Computed properties of LuZn3InO6 (R3m)

This crystal was built from ScZn3InO6 (R3m; itself made from Zn3InGaO6 by substitution) by replacing Sc by Lu.

Method
Structure relaxed by r2SCAN in our DFT code. Also run on that structure: the hybrid HSE06 (our DFT code). Relaxed separately: PBEsol (our DFT code).

Computing times, on virtual CPUs of a shared AMD EPYC server
Method | k-points | One run
r2SCAN (our DFT code) | 9×9×9 | 2.8 min on 1 CPU
PBEsol (our DFT code) | 9×9×9 | 2 min on 1 CPU
r2SCAN-L (VASP) | 9×9×9 | not given
r2SCAN+D3(BJ)-ATM (our DFT code) | 9×9×9 | 89 s on 1 CPU
HSE06 (our DFT code) | 5×5×5 | 93 s on 2 CPUs
PBE0 (our DFT code) | 5×5×5 | 1.7 min on 2 CPUs
One run is the wall time to compute the 11-atom cell from scratch, at fixed geometry with those k-points, plus any analysis of its bands, orbitals and charges, which differs between methods.

Structure
The crystal is trigonal (R3m). Its primitive cell in POSCAR format:
LuZn3InO6
1.0
1.7175 2.9748 0
-1.7175 2.9748 0
0 -1.9832 13.9838
O Lu Zn In
6 1 3 1
Direct
0.0831 0.0831 0.2492
0.9161 0.9161 0.7482
0.8093 0.8093 0.4278
0.1942 0.1942 0.5826
0.3097 0.3097 0.9291
0.6914 0.6914 0.0741
0.8632 0.8632 0.5897
0.7383 0.7383 0.2148
0.2638 0.2638 0.7913
0.1299 0.1299 0.3898
0.0011 0.0011 0.0034

Lu has 5 O at 1.99 to 2.26 Å; Zn has 4 O at 1.93 to 2.07 Å; In has 6 O at 2.22 to 2.24 Å.

Properties
Band gap (eV): r2SCAN gives 1.57, HSE06 gives 2.73, PBEsol gives 1.03
Formation energy (eV/atom): r2SCAN gives −2.050, PBEsol gives −1.864
Volume per atom (Å³): r2SCAN gives 12.99, PBEsol gives 12.94
Mean static permittivity: r2SCAN gives 15.0
Bulk modulus (GPa): PBEsol gives 135
Harmonic-mean electron mass (m_e): r2SCAN gives 0.230, PBEsol gives 0.188

In r2SCAN the gap is direct; the valence edge is mainly O p and Zn d; the conduction edge is mainly Zn s and O s. PBE0 typically makes a semiconductor's gap 0.5 eV too wide. The hybrid PBE0 in our DFT code disagrees on the band gap, giving 3.42 eV.

Stability
At 0 K, r2SCAN finds no imaginary vibration at the zone centre.